Relaxed structures: Co4Cu7Al

One point defect at a time was put into Co4Cu7Al: Co vacancy (next to 1 Al, 4 Co and 7 Cu); Co vacancy (next to 1 Al, 2 Co and 9 Cu). The perfect cell has 36 atoms. Its lattice was held, and the atoms relaxed.

Co4Cu7Al (Cm), spin-polarized, relaxed in PBEsol:
{"group": "Cm", "cell": {"a": 12.982, "b": 2.516, "c": 9.303, "beta": 118.09}, "sites": [["Al", "2a", 0.0283, 0.5, 0.253], ["Co", "2a", 0.0011, 0, 0.0062], ["Co", "2a", 0.1868, 0, 0.2413], ["Co", "2a", 0.3403, 0, 0.0003], ["Co", "2a", 0.4991, 0, 0.4992], ["Cu", "2a", 0.1391, 0, 0.7493], ["Cu", "2a", 0.1681, 0, 0.5026], ["Cu", "2a", 0.1687, 0.5, 0.9989], ["Cu", "2a", 0.3067, 0.5, 0.7519], ["Cu", "2a", 0.3324, 0.5, 0.4967], ["Cu", "2a", 0.3569, 0.5, 0.2485], ["Cu", "2a", 0.4725, 0, 0.7521]]}

A neutral Co vacancy (next to 1 Al, 4 Co and 7 Cu) in Co4Cu7Al (Cm), 36-atom cell, spin-polarized, relaxed in PBEsol:
35
Lattice="6.4909 -3.7739 -0.0212 6.4909 3.7739 -0.0212 2.137 -3.7739 8.2003" pbc="T T T"
Cu 10.759 -1.261 -0.023
Cu 4.29 0 -0.001
Cu 10.759 1.261 -0.023
Cu 7.904 -3.774 2.017
Cu 5.766 -2.512 2.011
Cu 10.074 -2.517 2.027
Cu 3.584 -1.257 2.048
Cu 12.257 -1.262 1.99
Cu 7.941 -1.24 1.962
Cu 5.776 0 2.022
Cu 10.096 0 2.018
Cu 7.941 1.24 1.962
Cu 8.638 0 4.034
Cu 8.638 -5.018 4.065
Cu 6.471 -3.774 4.111
Co 10.817 -3.774 4.102
Co 4.322 -2.509 4.089
Cu 8.638 -2.53 4.065
Cu 12.979 -2.512 4.079
Cu 6.488 -1.262 4.1
Co 10.813 -1.265 4.067
Cu 5.08 -3.774 6.142
Al 2.866 -2.512 6.109
Cu 11.584 -2.5 6.133
Al 9.357 -1.262 6.087
Co 7.266 -5.023 6.208
Al 9.443 -3.774 6.216
Co 7.266 -2.525 6.208
Cu 5.093 -1.274 6.154
Co 7.237 0 6.199
Co 8.631 -5.032 8.143
Co 8.631 -2.516 8.143
Co 8.6 0 8.109
Co 10.678 -6.331 8.163
Co 10.678 -1.217 8.163

A neutral Co vacancy (next to 1 Al, 2 Co and 9 Cu) in Co4Cu7Al (Cm), 36-atom cell, spin-polarized, relaxed in PBEsol:
35
Lattice="6.4909 -3.7739 -0.0212 6.4909 3.7739 -0.0212 2.137 -3.7739 8.2003" pbc="T T T"
Co 8.569 -2.514 -0.025
Cu 10.785 -1.26 -0.032
Cu 4.301 0 0.015
Cu 10.785 1.26 -0.032
Co 8.569 2.514 -0.025
Cu 7.94 -3.774 2.014
Cu 5.763 -2.517 2.018
Cu 7.916 -1.264 2.011
Cu 12.254 -1.257 1.997
Cu 5.768 0 2.03
Cu 10.06 0 1.999
Cu 7.916 1.264 2.011
Cu 10.103 -2.513 2.059
Cu 3.612 -1.261 2.081
Cu 6.523 -3.774 4.11
Co 4.325 -2.618 4.098
Cu 8.674 -2.513 4.055
Cu 12.916 -2.521 4.081
Cu 2.183 -1.26 4.076
Cu 6.425 -1.253 4.102
Co 10.816 -1.156 4.077
Cu 8.587 0 4.055
Al 9.379 -3.774 6.076
Al 2.87 -2.515 6.13
Cu 11.56 -2.512 6.106
Cu 5.069 -1.262 6.127
Al 9.361 -1.259 6.109
Co 7.26 -5.036 6.194
Cu 5.096 -3.774 6.173
Co 7.26 -2.512 6.194
Co 7.23 0 6.19
Co 8.634 -5.028 8.134
Co 10.694 -3.774 8.138
Co 8.634 -2.52 8.134
Co 8.642 0 8.133
